Relaxed structures: CaCoSi

Superlattices of CaCoSi and CaCoSn were built with (100) interfaces. Each has n planes of Si and then n of Sn, and n was varied. Each stands free: its atoms and lattice relaxed, so the two kinds of layer share one in-plane lattice. The two pure crystals are given unstrained, in the same structure.

CaCoSi (P4/nmm), relaxed in PBEsol (VASP):
{"group": "P4/nmm", "origin": 2, "cell": {"a": 3.865, "c": 7.287}, "sites": [["Ca", "2c", 0.25, 0.25, 0.6788], ["Co", "2a", 0.25, 0.75, 0], ["Si", "2c", 0.25, 0.25, 0.1622]]}
